Crystal record: SrLa2Hf (C2/m)

SrLa2Hf was derived from SrCe2Hf (C2/m; itself made from CeLa by substitution) by replacing Ce by La.

We optimised the atoms and lattice with plane-wave PBE in VASP, keeping the symmetry. We then ran LAK (VASP) on the result. For comparison we relaxed it with the machine-learned potential MACE-MPA-0.

Computing times, on virtual CPUs of a shared server
Method | k-points | One run
PBE (VASP) | 12×12×6 | 3.4 min on 8 CPUs
LAK (VASP) | 12×12×6 | 9.6 min on 6 CPUs
MACE-MPA-0 | n/a | under 1 s on 1 CPU
One run is the wall time to compute the 4-atom cell from scratch, at fixed geometry with those k-points, plus any analysis of its bands, orbitals and charges, which differs between methods.

The density of states is a broadened average over interpolated bands, and can be 20% or more from the value at the Fermi level itself. The Fermi velocity is from interpolated bands, which at times puts it 10 to 20% too low.

Property | Method and value
Formation energy (eV/atom) | PBE gives 0.324, MACE-MPA-0 gives 0.306
Volume per atom (Å³) | PBE gives 34.51, MACE-MPA-0 gives 33.70
Bulk modulus (GPa) | MACE-MPA-0 gives 31
Density of states at E_F (states/eV per atom) | PBE gives 1.22, LAK gives 1.07
Mean Fermi velocity (10⁵ m/s) | PBE gives 2.8, LAK gives 3.0

It has no band gap in PBE, and the states at the Fermi level are mainly La d and Hf d.

At 0 K, MACE-MPA-0 finds it unstable, with imaginary vibration in a supercell of 32 atoms (down to 34i cm⁻¹). In PBE it is unstable against its elements.

The crystal is monoclinic (C2/m). Its primitive cell in extended XYZ format, in Å:
4
Lattice="5.6906 -1.7753 0.0631 5.6906 1.7753 0.0631 -0.9523 0 6.8223" pbc="T T T"
Sr 5.691 0 0.063
La 7.722 0 4.94
La 2.707 0 2.008
Hf -0.476 0 3.411